Relaxed structures: LaGa2

In LaGa2, every La atom was replaced by Li, Sr, Y or Ce. Each began in the structure of LaGa2, and the atoms and the lattice relaxed within its symmetry.

LiGa2 (P6/mmm), relaxed in PBEsol (GPAW) (doubtful):
{"group": "P6/mmm", "cell": {"a": 4.339, "c": 3.101}, "sites": [["Ga", "2d", "1/3", "2/3", 0.5], ["Li", "1a", 0, 0, 0]]}

YGa2 (P6/mmm), held on the lattice of LaGa2, relaxed in PBEsol (GPAW):
{"group": "P6/mmm", "cell": {"a": 4.295, "c": 4.369}, "sites": [["Ga", "2d", "1/3", "2/3", 0.5], ["Y", "1a", 0, 0, 0]]}
